Relaxed structures: SrNiTeO6

In SrNiTeO6, every Te atom was replaced by S or Se. Each began in the structure of SrNiTeO6, and the atoms and the lattice relaxed within its symmetry.

SrNiTeO6 (P312), relaxed in r2SCAN (VASP):
{"group": "P312", "cell": {"a": 5.014, "c": 5.462}, "sites": [["Ni", "1d", "1/3", "2/3", 0.5], ["O", "6l", 0.0072, 0.3811, 0.6957], ["Sr", "1a", 0, 0, 0], ["Te", "1f", "2/3", "1/3", 0.5]]}

SrNiTeO6 (P312), relaxed in MS1 (VASP):
{"group": "P312", "cell": {"a": 5.049, "c": 5.495}, "sites": [["Ni", "1d", "1/3", "2/3", 0.5], ["O", "6l", 0.0084, 0.3822, 0.6957], ["Sr", "1a", 0, 0, 0], ["Te", "1f", "2/3", "1/3", 0.5]]}

SrNiSO6 (P312), relaxed in PBEsol (VASP):
{"group": "P312", "cell": {"a": 4.71, "c": 5.342}, "sites": [["Ni", "1d", "1/3", "2/3", 0.5], ["O", "6l", 0.3955, 0.0321, 0.6808], ["S", "1f", "2/3", "1/3", 0.5], ["Sr", "1a", 0, 0, 0]]}

SrNiSO6 (P312), relaxed in MS1 (VASP):
{"group": "P312", "cell": {"a": 4.728, "c": 5.403}, "sites": [["Ni", "1d", "1/3", "2/3", 0.5], ["O", "6l", 0.3961, 0.0323, 0.6788], ["S", "1f", "2/3", "1/3", 0.5], ["Sr", "1a", 0, 0, 0]]}

SrNiSeO6 (P312), relaxed in PBEsol (VASP):
{"group": "P312", "cell": {"a": 4.855, "c": 5.412}, "sites": [["Ni", "1d", "1/3", "2/3", 0.5], ["O", "6l", 0.3834, 0.0084, 0.6908], ["Se", "1f", "2/3", "1/3", 0.5], ["Sr", "1a", 0, 0, 0]]}

SrNiSeO6 (P312), relaxed in MS1 (VASP):
{"group": "P312", "cell": {"a": 4.88, "c": 5.478}, "sites": [["Ni", "1d", "1/3", "2/3", 0.5], ["O", "6l", 0.3841, 0.0089, 0.6888], ["Se", "1f", "2/3", "1/3", 0.5], ["Sr", "1a", 0, 0, 0]]}

SrNiSeO6 (P312), relaxed in HSE06 (VASP):
{"group": "P312", "cell": {"a": 4.824, "c": 5.446}, "sites": [["Ni", "1d", "1/3", "2/3", 0.5], ["O", "6l", 0.3847, 0.0105, 0.6863], ["Se", "1f", "2/3", "1/3", 0.5], ["Sr", "1a", 0, 0, 0]]}

SrNiSeO6 (P312), held on the lattice of SrNiTeO6, relaxed in r2SCAN (VASP):
{"group": "P312", "cell": {"a": 5.015, "c": 5.463}, "sites": [["Ni", "1d", "1/3", "2/3", 0.5], ["O", "6l", 0.3899, 0.0126, 0.6871], ["Se", "1f", "2/3", "1/3", 0.5], ["Sr", "1a", 0, 0, 0]]}

SrNiSeO6 (P312), held on the lattice of SrNiTeO6, relaxed in PBEsol (VASP):
{"group": "P312", "cell": {"a": 5.024, "c": 5.429}, "sites": [["Ni", "1d", "1/3", "2/3", 0.5], ["O", "6l", 0.389, 0.0107, 0.6892], ["Se", "1f", "2/3", "1/3", 0.5], ["Sr", "1a", 0, 0, 0]]}

SrNiSeO6 (P312), held on the lattice of SrNiTeO6, relaxed in MS1 (VASP):
{"group": "P312", "cell": {"a": 5.049, "c": 5.494}, "sites": [["Ni", "1d", "1/3", "2/3", 0.5], ["O", "6l", 0.3897, 0.011, 0.6874], ["Se", "1f", "2/3", "1/3", 0.5], ["Sr", "1a", 0, 0, 0]]}

SrNiSeO6 (P312), held on the lattice of SrNiTeO6, relaxed in HSE06 (VASP):
{"group": "P312", "cell": {"a": 4.996, "c": 5.467}, "sites": [["Ni", "1d", "1/3", "2/3", 0.5], ["O", "6l", 0.3908, 0.0131, 0.6846], ["Se", "1f", "2/3", "1/3", 0.5], ["Sr", "1a", 0, 0, 0]]}
